Relaxed structures: MgIn2HfO6

One point defect at a time was put into MgIn2HfO6: O vacancy (site 1 of 2); In vacancy (site 1 of 2); Mg-on-In antisite (site 1 of 2). The perfect cell has 40 atoms. Its lattice was held, and the atoms relaxed.

MgIn2HfO6 (R3), relaxed in r2SCAN:
{"group": "R3", "cell": {"a": 5.39, "c": 14.406}, "sites": [["Hf", "3a", 0, 0, 0.5002], ["In", "3a", 0, 0, 0.2888], ["In", "3a", 0, 0, 0.7854], ["Mg", "3a", 0, 0, 0.0003], ["O", "9b", 0.0415, 0.3558, 0.5644], ["O", "9b", 0.0457, 0.6834, 0.0655]]}

MgIn2HfO6 (R3), relaxed in PBEsol:
{"group": "R3", "cell": {"a": 5.389, "c": 14.388}, "sites": [["Hf", "3a", 0, 0, 0.4997], ["In", "3a", 0, 0, 0.2152], ["In", "3a", 0, 0, 0.7116], ["Mg", "3a", 0, 0, 0.9999], ["O", "9b", 0.0174, 0.7133, 0.601], ["O", "9b", 0.0196, 0.3108, 0.1021]]}

A neutral O vacancy (site 1 of 2) in MgIn2HfO6 (R3), 40-atom cell, relaxed in r2SCAN:
39
Lattice="-5.3902 3.112 -4.8021 5.3902 3.112 -4.8021 0 -6.2241 -4.8021" pbc="T T T"
Hf 0.041 3.057 -11.975
O -0.919 -1.766 -11.062
O 1.959 0.08 -10.987
O -1.091 1.607 -11.037
In 0.02 -0.035 -10.251
Mg -5.366 -3.116 -9.592
O -1.849 -3.317 -8.669
O 3.57 -3.335 -8.664
O 0.758 1.285 -8.652
O -1.964 3.243 -8.668
O -4.645 -1.432 -8.646
O 0.693 -1.44 -8.621
O 3.793 0.073 -8.631
O 1.077 4.753 -8.636
In -2.507 -1.261 -8.265
In 2.709 -1.57 -7.936
In 0.005 3.104 -7.885
Hf -2.706 -4.571 -7.204
Hf 0.056 -0.054 -7.112
O -0.902 -4.875 -6.27
O 1.96 -3.001 -6.281
O 1.842 -0.162 -6.266
O -0.777 1.618 -6.323
O 4.677 1.636 -6.272
O -3.771 3.201 -6.263
O 1.603 3.221 -6.277
O -1.006 -1.459 -6.182
O -3.6 -0.198 -6.218
In 2.725 1.622 -5.465
In -0.007 -3.145 -5.412
In -2.712 1.538 -5.421
Mg -2.697 -1.569 -4.862
Mg 2.625 -1.452 -4.876
Mg -0.012 3.084 -4.796
O 1.089 1.606 -3.873
O 0.9 -1.785 -3.828
O -1.996 0.119 -3.842
In -0.044 -0.03 -3.079
Hf 2.668 1.533 -2.416

A neutral O vacancy (site 1 of 2) in MgIn2HfO6 (R3), 40-atom cell, relaxed in PBEsol:
39
Lattice="-5.3894 3.1116 -4.7959 5.3894 3.1116 -4.7959 0 -6.2232 -4.7959" pbc="T T T"
Hf 0.042 3.056 -11.959
O -0.923 -1.768 -11.041
O 1.96 0.08 -10.972
O -1.092 1.612 -11.02
In 0.02 -0.035 -10.244
Mg -5.365 -3.115 -9.583
O -1.849 -3.322 -8.657
O -1.968 3.246 -8.654
O 3.572 -3.339 -8.649
O -4.649 -1.431 -8.633
O 0.684 -1.437 -8.607
O 3.795 0.08 -8.616
O 0.76 1.281 -8.64
O 1.079 4.754 -8.622
In -2.505 -1.262 -8.265
In 2.709 -1.569 -7.938
In 0.005 3.103 -7.884
Hf -2.705 -4.571 -7.194
Hf 0.061 -0.055 -7.1
O -0.904 -4.878 -6.259
O 1.967 -3 -6.267
O 1.84 -0.161 -6.254
O -0.777 1.617 -6.32
O 4.681 1.635 -6.263
O -3.772 3.203 -6.252
O 1.6 3.226 -6.267
O -1.007 -1.456 -6.174
O -3.598 -0.201 -6.211
In 2.725 1.625 -5.462
In -0.006 -3.144 -5.409
In -2.712 1.536 -5.419
Mg -2.697 -1.569 -4.855
Mg 2.629 -1.455 -4.868
Mg -0.014 3.084 -4.794
O 1.091 1.61 -3.864
O 0.904 -1.791 -3.819
O -2.001 0.118 -3.833
In -0.044 -0.031 -3.085
Hf 2.666 1.533 -2.41

A neutral In vacancy (site 1 of 2) in MgIn2HfO6 (R3), 40-atom cell, spin-polarized, relaxed in r2SCAN:
{"group": "R3", "cell": {"a": 10.78, "c": 14.406}, "sites": [["Hf", "3a", 0, 0, 0.4994], ["Hf", "9b", 0.1661, 0.8238, 0.8301], ["In", "3a", 0, 0, 0.7122], ["In", "9b", 0.1664, 0.832, 0.0478], ["In", "9b", 0.1665, 0.3344, 0.5479], ["Mg", "3a", 0, 0, 0.0142], ["Mg", "9b", 0.1674, 0.8274, 0.3355], ["O", "9b", 0.0208, 0.3443, 0.4371], ["O", "9b", 0.0235, 0.6781, 0.9322], ["O", "9b", 0.0235, 0.8452, 0.4339], ["O", "9b", 0.0253, 0.1872, 0.9347], ["O", "9b", 0.1345, 0.4537, 0.937], ["O", "9b", 0.1502, 0.0067, 0.6011], ["O", "9b", 0.1583, 0.678, 0.4367], ["O", "9b", 0.1619, 0.1504, 0.0931]]}

A neutral In vacancy (site 1 of 2) in MgIn2HfO6 (R3), 40-atom cell, spin-polarized, relaxed in PBEsol:
{"group": "R3", "cell": {"a": 10.779, "c": 14.388}, "sites": [["Hf", "3a", 0, 0, 0.5001], ["Hf", "9b", 0.1679, 0.8234, 0.8307], ["In", "3a", 0, 0, 0.7141], ["In", "9b", 0.167, 0.3348, 0.5479], ["In", "9b", 0.1674, 0.8309, 0.0474], ["Mg", "3a", 0, 0, 0.014], ["Mg", "9b", 0.1686, 0.8296, 0.335], ["O", "9b", 0.0208, 0.3449, 0.4369], ["O", "9b", 0.0234, 0.6777, 0.9324], ["O", "9b", 0.0247, 0.1823, 0.9333], ["O", "9b", 0.0249, 0.8464, 0.4342], ["O", "9b", 0.1333, 0.4499, 0.9369], ["O", "9b", 0.1495, 0.006, 0.6013], ["O", "9b", 0.1573, 0.6774, 0.4371], ["O", "9b", 0.1609, 0.1515, 0.0932]]}

A neutral Mg-on-In antisite (site 1 of 2) in MgIn2HfO6 (R3), 40-atom cell, spin-polarized, relaxed in r2SCAN:
{"group": "R3", "cell": {"a": 10.78, "c": 14.406}, "sites": [["Hf", "3a", 0, 0, 0.5005], ["Hf", "9b", 0.1704, 0.8293, 0.833], ["In", "3a", 0, 0, 0.7136], ["In", "9b", 0.1669, 0.8325, 0.0437], ["In", "9b", 0.1676, 0.3355, 0.5473], ["Mg", "3a", 0, 0, 0.0024], ["Mg", "3a", 0, 0, 0.2101], ["Mg", "9b", 0.0025, 0.5001, 0.9991], ["O", "9b", 0.02, 0.3424, 0.4356], ["O", "9b", 0.0211, 0.8427, 0.4365], ["O", "9b", 0.0224, 0.6802, 0.9347], ["O", "9b", 0.0239, 0.1817, 0.9346], ["O", "9b", 0.1523, 0.0077, 0.6016], ["O", "9b", 0.1524, 0.1471, 0.1028], ["O", "9b", 0.1555, 0.6767, 0.4365], ["O", "9b", 0.1645, 0.4814, 0.9333]]}

A neutral Mg-on-In antisite (site 1 of 2) in MgIn2HfO6 (R3), 40-atom cell, spin-polarized, relaxed in PBEsol:
{"group": "R3", "cell": {"a": 10.779, "c": 14.388}, "sites": [["Hf", "3a", 0, 0, 0.5006], ["Hf", "9b", 0.1707, 0.3417, 0.833], ["In", "3a", 0, 0, 0.7144], ["In", "9b", 0.1667, 0.832, 0.0439], ["In", "9b", 0.1678, 0.3357, 0.5477], ["Mg", "3a", 0, 0, 0.0026], ["Mg", "3a", 0, 0, 0.2111], ["Mg", "9b", 0.0025, 0.4997, 0.9991], ["O", "9b", 0.0202, 0.3428, 0.4353], ["O", "9b", 0.0217, 0.8435, 0.4363], ["O", "9b", 0.0226, 0.6797, 0.9342], ["O", "9b", 0.0246, 0.1814, 0.9342], ["O", "9b", 0.1517, 0.0074, 0.6018], ["O", "9b", 0.1519, 0.1468, 0.1028], ["O", "9b", 0.1548, 0.6765, 0.4364], ["O", "9b", 0.1641, 0.4806, 0.9333]]}
